Relaxed structures: MgAlB4

In MgAlB4, one Mg atom in 4 was replaced by Ag, In or Sn. All runs used one cell of 24 atoms, in which the atoms and the lattice relaxed.

MgAlB4 (P6/mmm), relaxed in MS-B86bl (VASP):
{"group": "P6/mmm", "cell": {"a": 3.047, "c": 6.783}, "sites": [["Al", "1b", 0, 0, 0.5], ["B", "4h", "1/3", "2/3", 0.2658], ["Mg", "1a", 0, 0, 0]]}

Ag substituting for Mg in MgAlB4 (P6/mmm), 1 in 4, relaxed in r2SCAN (VASP):
{"group": "P6/mmm", "cell": {"a": 6.062, "c": 6.812}, "sites": [["Ag", "1a", 0, 0, 0], ["Al", "1b", 0, 0, 0.5], ["Al", "3g", 0, 0.5, 0.5], ["B", "4h", "1/3", "2/3", 0.2659], ["B", "12o", 0.167, 0.3341, 0.2736], ["Mg", "3f", 0, 0.5, 0]]}

Ag substituting for Mg in MgAlB4 (P6/mmm), 1 in 4, relaxed in PBEsol (VASP):
{"group": "P6/mmm", "cell": {"a": 6.061, "c": 6.781}, "sites": [["Ag", "1a", 0, 0, 0], ["Al", "1b", 0, 0, 0.5], ["Al", "3g", 0, 0.5, 0.5], ["B", "4h", "1/3", "2/3", 0.2652], ["B", "12o", 0.1669, 0.3338, 0.2724], ["Mg", "3f", 0, 0.5, 0]]}

Ag substituting for Mg in MgAlB4 (P6/mmm), 1 in 4, relaxed in MS-B86bl (VASP):
{"group": "P6/mmm", "cell": {"a": 6.091, "c": 6.881}, "sites": [["Ag", "1a", 0, 0, 0], ["Al", "1b", 0, 0, 0.5], ["Al", "3g", 0, 0.5, 0.5], ["B", "4h", "1/3", "2/3", 0.2657], ["B", "12o", 0.1668, 0.3336, 0.2726], ["Mg", "3f", 0, 0.5, 0]]}

In substituting for Mg in MgAlB4 (P6/mmm), 1 in 4, relaxed in r2SCAN (VASP):
{"group": "P6/mmm", "cell": {"a": 6.088, "c": 6.786}, "sites": [["Al", "1b", 0, 0, 0.5], ["Al", "3g", 0, 0.5, 0.5], ["B", "4h", "1/3", "2/3", 0.2636], ["B", "12o", 0.1678, 0.3356, 0.2715], ["In", "1a", 0, 0, 0], ["Mg", "3f", 0, 0.5, 0]]}

In substituting for Mg in MgAlB4 (P6/mmm), 1 in 4, relaxed in PBEsol (VASP):
{"group": "P6/mmm", "cell": {"a": 6.089, "c": 6.774}, "sites": [["Al", "1b", 0, 0, 0.5], ["Al", "3g", 0, 0.5, 0.5], ["B", "4h", "1/3", "2/3", 0.2636], ["B", "12o", 0.1677, 0.3354, 0.2712], ["In", "1a", 0, 0, 0], ["Mg", "3f", 0, 0.5, 0]]}

In substituting for Mg in MgAlB4 (P6/mmm), 1 in 4, relaxed in MS-B86bl (VASP):
{"group": "P6/mmm", "cell": {"a": 6.115, "c": 6.899}, "sites": [["Al", "1b", 0, 0, 0.5], ["Al", "3g", 0, 0.5, 0.5], ["B", "4h", "1/3", "2/3", 0.2636], ["B", "12o", 0.1677, 0.3353, 0.2725], ["In", "1a", 0, 0, 0], ["Mg", "3f", 0, 0.5, 0]]}

Sn substituting for Mg in MgAlB4 (P6/mmm), 1 in 4, relaxed in r2SCAN (VASP):
{"group": "P6/mmm", "cell": {"a": 6.084, "c": 6.884}, "sites": [["Al", "1b", 0, 0, 0.5], ["Al", "3g", 0, 0.5, 0.5], ["B", "4h", "1/3", "2/3", 0.2634], ["B", "12o", 0.168, 0.3359, 0.2752], ["Mg", "3f", 0, 0.5, 0], ["Sn", "1a", 0, 0, 0]]}

Sn substituting for Mg in MgAlB4 (P6/mmm), 1 in 4, relaxed in PBEsol (VASP):
{"group": "P6/mmm", "cell": {"a": 6.088, "c": 6.866}, "sites": [["Al", "1b", 0, 0, 0.5], ["Al", "3g", 0, 0.5, 0.5], ["B", "4h", "1/3", "2/3", 0.2636], ["B", "12o", 0.1679, 0.3359, 0.2746], ["Mg", "3f", 0, 0.5, 0], ["Sn", "1a", 0, 0, 0]]}

Sn substituting for Mg in MgAlB4 (P6/mmm), 1 in 4, relaxed in MS-B86bl (VASP):
{"group": "P6/mmm", "cell": {"a": 6.114, "c": 6.981}, "sites": [["Al", "1b", 0, 0, 0.5], ["Al", "3g", 0, 0.5, 0.5], ["B", "4h", "1/3", "2/3", 0.2641], ["B", "12o", 0.1678, 0.3356, 0.2755], ["Mg", "3f", 0, 0.5, 0], ["Sn", "1a", 0, 0, 0]]}
